Relaxed structures: Ca2BN2Cl

In Ca2BN2Cl, every Cl atom was replaced by Br or I. Each began in the structure of Ca2BN2Cl, and the atoms and the lattice relaxed within its symmetry.

Ca2BN2Cl (R-3m), relaxed in PBEsol (Quantum ESPRESSO):
{"group": "R-3m", "cell": {"a": 3.784, "c": 24.904}, "sites": [["B", "3a", 0, 0, 0], ["Ca", "6c", 0, 0, 0.2472], ["Cl", "3b", 0, 0, 0.5], ["N", "6c", 0, 0, 0.054]]}

Ca2BN2Cl (R-3m), relaxed in MS-B86bl (VASP):
{"group": "R-3m", "cell": {"a": 3.89, "c": 25.424}, "sites": [["B", "3a", 0, 0, 0], ["Ca", "6c", 0, 0, 0.2486], ["Cl", "3b", 0, 0, 0.5], ["N", "6c", 0, 0, 0.053]]}

Ca2BN2Cl (R-3m), relaxed in LDA (SIESTA):
{"group": "R-3m", "cell": {"a": 3.729, "c": 24.666}, "sites": [["B", "3a", 0, 0, 0], ["Ca", "6c", 0, 0, 0.2464], ["Cl", "3b", 0, 0, 0.5], ["N", "6c", 0, 0, 0.0548]]}

Ca2BN2Br (R-3m), relaxed in r2SCAN (VASP):
{"group": "R-3m", "cell": {"a": 3.866, "c": 25.882}, "sites": [["B", "3a", 0, 0, 0], ["Br", "3b", 0, 0, 0.5], ["Ca", "6c", 0, 0, 0.251], ["N", "6c", 0, 0, 0.0518]]}

Ca2BN2Br (R-3m), relaxed in PBEsol (Quantum ESPRESSO):
{"group": "R-3m", "cell": {"a": 3.823, "c": 25.717}, "sites": [["B", "3a", 0, 0, 0], ["Br", "3b", 0, 0, 0.5], ["Ca", "6c", 0, 0, 0.2507], ["N", "6c", 0, 0, 0.0524]]}

Ca2BN2Br (R-3m), relaxed in MS-B86bl (VASP):
{"group": "R-3m", "cell": {"a": 3.929, "c": 26.225}, "sites": [["B", "3a", 0, 0, 0], ["Br", "3b", 0, 0, 0.5], ["Ca", "6c", 0, 0, 0.2519], ["N", "6c", 0, 0, 0.0514]]}

Ca2BN2Br (R-3m), relaxed in LDA (SIESTA):
{"group": "R-3m", "cell": {"a": 3.766, "c": 25.522}, "sites": [["B", "3a", 0, 0, 0], ["Br", "3b", 0, 0, 0.5], ["Ca", "6c", 0, 0, 0.2501], ["N", "6c", 0, 0, 0.053]]}

Ca2BN2I (R-3m), relaxed in r2SCAN (VASP):
{"group": "R-3m", "cell": {"a": 3.943, "c": 27.063}, "sites": [["B", "3a", 0, 0, 0], ["Ca", "6c", 0, 0, 0.2559], ["I", "3b", 0, 0, 0.5], ["N", "6c", 0, 0, 0.0496]]}

Ca2BN2I (R-3m), relaxed in PBEsol (Quantum ESPRESSO):
{"group": "R-3m", "cell": {"a": 3.892, "c": 26.848}, "sites": [["B", "3a", 0, 0, 0], ["Ca", "6c", 0, 0, 0.2555], ["I", "3b", 0, 0, 0.5], ["N", "6c", 0, 0, 0.0502]]}

Ca2BN2I (R-3m), relaxed in MS-B86bl (VASP):
{"group": "R-3m", "cell": {"a": 3.999, "c": 27.438}, "sites": [["B", "3a", 0, 0, 0], ["Ca", "6c", 0, 0, 0.2567], ["I", "3b", 0, 0, 0.5], ["N", "6c", 0, 0, 0.0492]]}

Ca2BN2I (R-3m), relaxed in LDA (SIESTA):
{"group": "R-3m", "cell": {"a": 3.841, "c": 26.603}, "sites": [["B", "3a", 0, 0, 0], ["Ca", "6c", 0, 0, 0.2551], ["I", "3b", 0, 0, 0.5], ["N", "6c", 0, 0, 0.0509]]}

Ca2BN2Br (R-3m), held on the lattice of Ca2BN2Cl, relaxed in r2SCAN (VASP):
{"group": "R-3m", "cell": {"a": 3.824, "c": 25.059}, "sites": [["B", "3a", 0, 0, 0], ["Br", "3b", 0, 0, 0.5], ["Ca", "6c", 0, 0, 0.2497], ["N", "6c", 0, 0, 0.0532]]}

Ca2BN2Br (R-3m), held on the lattice of Ca2BN2Cl, relaxed in PBEsol (Quantum ESPRESSO):
{"group": "R-3m", "cell": {"a": 3.784, "c": 24.904}, "sites": [["B", "3a", 0, 0, 0], ["Br", "3b", 0, 0, 0.5], ["Ca", "6c", 0, 0, 0.2495], ["N", "6c", 0, 0, 0.0538]]}

Ca2BN2Br (R-3m), held on the lattice of Ca2BN2Cl, relaxed in MS-B86bl (VASP):
{"group": "R-3m", "cell": {"a": 3.89, "c": 25.424}, "sites": [["B", "3a", 0, 0, 0], ["Br", "3b", 0, 0, 0.5], ["Ca", "6c", 0, 0, 0.2508], ["N", "6c", 0, 0, 0.0528]]}

Ca2BN2Br (R-3m), held on the lattice of Ca2BN2Cl, relaxed in LDA (SIESTA):
{"group": "R-3m", "cell": {"a": 3.729, "c": 24.665}, "sites": [["B", "3a", 0, 0, 0], ["Br", "3b", 0, 0, 0.5], ["Ca", "6c", 0, 0, 0.2489], ["N", "6c", 0, 0, 0.0545]]}
